Relaxed structures: NbVRh2Pt2Zn2

In NbVRh2Pt2Zn2, every V atom was replaced by Ti, Mo or Ta. Each began in the structure of NbVRh2Pt2Zn2, and the atoms and the lattice relaxed within its symmetry.

NbVRh2Pt2Zn2 (C222), spin-polarized, relaxed in PBEsol (our DFT code):
{"group": "C222", "cell": {"a": 5.539, "b": 7.352, "c": 5.545}, "sites": [["Nb", "2c", 0, 0.5, 0.5], ["Pt", "4k", 0.25, 0.25, 0.7563], ["Rh", "4k", 0.25, 0.25, 0.2453], ["V", "2a", 0, 0, 0], ["Zn", "2b", 0, 0.5, 0], ["Zn", "2d", 0, 0, 0.5]]}

NbVRh2Pt2Zn2 (C222), spin-polarized, relaxed in AM05 (VASP):
{"group": "C222", "cell": {"a": 5.529, "b": 7.365, "c": 5.537}, "sites": [["Nb", "2c", 0, 0.5, 0.5], ["Pt", "4k", 0.25, 0.25, 0.7567], ["Rh", "4k", 0.25, 0.25, 0.2448], ["V", "2a", 0, 0, 0], ["Zn", "2b", 0, 0.5, 0], ["Zn", "2d", 0, 0, 0.5]]}

NbVRh2Pt2Zn2 (C222), spin-polarized, relaxed in OFR2 (VASP):
{"group": "C222", "cell": {"a": 5.555, "b": 7.347, "c": 5.563}, "sites": [["Nb", "2c", 0, 0.5, 0.5], ["Pt", "4k", 0.25, 0.25, 0.7563], ["Rh", "4k", 0.25, 0.25, 0.2455], ["V", "2a", 0, 0, 0], ["Zn", "2b", 0, 0.5, 0], ["Zn", "2d", 0, 0, 0.5]]}

TiNbRh2Pt2Zn2 (C222), relaxed in PBEsol (our DFT code):
{"group": "C222", "cell": {"a": 5.599, "b": 7.333, "c": 5.597}, "sites": [["Nb", "2c", 0, 0.5, 0.5], ["Pt", "4k", 0.25, 0.25, 0.7537], ["Rh", "4k", 0.25, 0.25, 0.2497], ["Ti", "2a", 0, 0, 0], ["Zn", "2b", 0, 0.5, 0], ["Zn", "2d", 0, 0, 0.5]]}

NbMoRh2Pt2Zn2 (C222), relaxed in PBEsol (our DFT code):
{"group": "C222", "cell": {"a": 5.518, "b": 7.571, "c": 5.514}, "sites": [["Mo", "2a", 0, 0, 0], ["Nb", "2c", 0, 0.5, 0.5], ["Pt", "4k", 0.25, 0.25, 0.7522], ["Rh", "4k", 0.25, 0.25, 0.2447], ["Zn", "2b", 0, 0.5, 0], ["Zn", "2d", 0, 0, 0.5]]}

TaNbRh2Pt2Zn2 (C222), relaxed in PBEsol (our DFT code):
{"group": "C222", "cell": {"a": 5.587, "b": 7.5, "c": 5.587}, "sites": [["Nb", "2c", 0, 0.5, 0.5], ["Pt", "4k", 0.25, 0.25, 0.7506], ["Rh", "4k", 0.25, 0.25, 0.2506], ["Ta", "2a", 0, 0, 0], ["Zn", "2b", 0, 0.5, 0], ["Zn", "2d", 0, 0, 0.5]]}

TaNbRh2Pt2Zn2 (C222), relaxed in AM05 (VASP):
{"group": "C222", "cell": {"a": 5.58, "b": 7.505, "c": 5.579}, "sites": [["Nb", "2c", 0, 0.5, 0.5], ["Pt", "4k", 0.25, 0.25, 0.7512], ["Rh", "4k", 0.25, 0.25, 0.2503], ["Ta", "2a", 0, 0, 0], ["Zn", "2b", 0, 0.5, 0], ["Zn", "2d", 0, 0, 0.5]]}

TaNbRh2Pt2Zn2 (C222), relaxed in OFR2 (VASP):
{"group": "C222", "cell": {"a": 5.601, "b": 7.497, "c": 5.6}, "sites": [["Nb", "2c", 0, 0.5, 0.5], ["Pt", "4k", 0.25, 0.25, 0.7506], ["Rh", "4k", 0.25, 0.25, 0.2506], ["Ta", "2a", 0, 0, 0], ["Zn", "2b", 0, 0.5, 0], ["Zn", "2d", 0, 0, 0.5]]}

TaNbRh2Pt2Zn2 (C222), relaxed in HSE06 (our DFT code):
{"group": "C222", "cell": {"a": 5.647, "b": 7.436, "c": 5.642}, "sites": [["Nb", "2c", 0, 0.5, 0.5], ["Pt", "4k", 0.25, 0.25, 0.7505], ["Rh", "4k", 0.25, 0.25, 0.2505], ["Ta", "2a", 0, 0, 0], ["Zn", "2b", 0, 0.5, 0], ["Zn", "2d", 0, 0, 0.5]]}
